Relaxed structures: In2GaAlN4

A uniaxial stress strained In2GaAlN4 along [001]. Positive strain is tensile. Indices refer to the conventional cell of the ordered crystal (Pm). On the hexagonal axes of the simpler crystal in which Al and Ga aren't told apart, [001] is of the type <10-10>. The atoms and the rest of the lattice relaxed, so that the only stress is the imposed one.

In2GaAlN4 (Pm), relaxed in PBEsol (VASP):
{"group": "Pm", "cell": {"a": 5.473, "b": 3.331, "c": 5.768, "beta": 90.03}, "sites": [["Al", "1a", 0.5044, 0, 0.3328], ["Ga", "1b", 0.5043, 0.5, 0.8336], ["In", "1a", 0.0038, 0, 0.6646], ["In", "1b", 0.0043, 0.5, 0.1688], ["N", "1a", 0.4001, 0, 0.6595], ["N", "1a", 0.8457, 0, 0.3324], ["N", "1b", 0.4021, 0.5, 0.1742], ["N", "1b", 0.8552, 0.5, 0.8341]]}

In2GaAlN4 (Pm), relaxed in r2SCAN+D3(BJ) (GPAW):
{"group": "Pm", "cell": {"a": 5.466, "b": 3.328, "c": 5.765, "beta": 90.04}, "sites": [["Al", "1a", 0.5051, 0, 0.3328], ["Ga", "1b", 0.5034, 0.5, 0.8338], ["In", "1a", 0.0031, 0, 0.6641], ["In", "1b", 0.0038, 0.5, 0.1693], ["N", "1a", 0.3992, 0, 0.6575], ["N", "1a", 0.8453, 0, 0.3323], ["N", "1b", 0.4016, 0.5, 0.1758], ["N", "1b", 0.8585, 0.5, 0.8344]]}

In2GaAlN4 (Pm), -2% uniaxial strain along [001], relaxed in PBEsol (VASP):
{"group": "Pm", "cell": {"a": 5.493, "b": 3.356, "c": 5.653, "beta": 90.06}, "sites": [["Al", "1a", 0.5048, 0, 0.3325], ["Ga", "1b", 0.505, 0.5, 0.8334], ["In", "1a", 0.0051, 0, 0.6662], ["In", "1b", 0.0056, 0.5, 0.1706], ["N", "1a", 0.3994, 0, 0.6616], ["N", "1a", 0.8444, 0, 0.3288], ["N", "1b", 0.4015, 0.5, 0.1762], ["N", "1b", 0.8542, 0.5, 0.8307]]}

In2GaAlN4 (Pm), -1% uniaxial strain along [001], relaxed in PBEsol (VASP):
{"group": "Pm", "cell": {"a": 5.484, "b": 3.343, "c": 5.71, "beta": 90.04}, "sites": [["Al", "1a", 0.5046, 0, 0.3327], ["Ga", "1b", 0.5046, 0.5, 0.8335], ["In", "1a", 0.0045, 0, 0.6654], ["In", "1b", 0.005, 0.5, 0.1697], ["N", "1a", 0.3998, 0, 0.6605], ["N", "1a", 0.845, 0, 0.3307], ["N", "1b", 0.4018, 0.5, 0.1751], ["N", "1b", 0.8547, 0.5, 0.8325]]}

In2GaAlN4 (Pm), +1% uniaxial strain along [001], relaxed in PBEsol (VASP):
{"group": "Pm", "cell": {"a": 5.463, "b": 3.32, "c": 5.826, "beta": 90.03}, "sites": [["Al", "1a", 0.5042, 0, 0.3329], ["Ga", "1b", 0.504, 0.5, 0.8336], ["In", "1a", 0.0031, 0, 0.6639], ["In", "1b", 0.0037, 0.5, 0.168], ["N", "1a", 0.4005, 0, 0.6586], ["N", "1a", 0.8463, 0, 0.334], ["N", "1b", 0.4024, 0.5, 0.1733], ["N", "1b", 0.8558, 0.5, 0.8356]]}

In2GaAlN4 (Pm), +2% uniaxial strain along [001], relaxed in PBEsol (VASP):
{"group": "Pm", "cell": {"a": 5.451, "b": 3.309, "c": 5.883, "beta": 90.03}, "sites": [["Al", "1a", 0.504, 0, 0.3329], ["Ga", "1b", 0.5037, 0.5, 0.8336], ["In", "1a", 0.0023, 0, 0.6633], ["In", "1b", 0.0029, 0.5, 0.1673], ["N", "1a", 0.4009, 0, 0.6577], ["N", "1a", 0.847, 0, 0.3355], ["N", "1b", 0.4027, 0.5, 0.1726], ["N", "1b", 0.8564, 0.5, 0.8371]]}

In2GaAlN4 (Pm), +2% uniaxial strain along [001], relaxed in r2SCAN+D3(BJ) (GPAW):
{"group": "Pm", "cell": {"a": 5.443, "b": 3.306, "c": 5.88, "beta": 90.03}, "sites": [["Al", "1a", 0.5047, 0, 0.3331], ["Ga", "1b", 0.5028, 0.5, 0.834], ["In", "1a", 0.0015, 0, 0.6627], ["In", "1b", 0.0024, 0.5, 0.1677], ["N", "1a", 0.4, 0, 0.6558], ["N", "1a", 0.8467, 0, 0.3353], ["N", "1b", 0.4023, 0.5, 0.1742], ["N", "1b", 0.8596, 0.5, 0.8373]]}

In2GaAlN4 (Pm), +2% uniaxial strain along [001], other dimensions held, relaxed in PBEsol (VASP):
{"group": "Pm", "cell": {"a": 5.473, "b": 3.331, "c": 5.883, "beta": 90.03}, "sites": [["Al", "1a", 0.5043, 0, 0.3329], ["Ga", "1b", 0.5041, 0.5, 0.8334], ["In", "1a", 0.0022, 0, 0.6636], ["In", "1b", 0.0027, 0.5, 0.1677], ["N", "1a", 0.4006, 0, 0.6581], ["N", "1a", 0.847, 0, 0.3348], ["N", "1b", 0.4025, 0.5, 0.1731], ["N", "1b", 0.8565, 0.5, 0.8363]]}
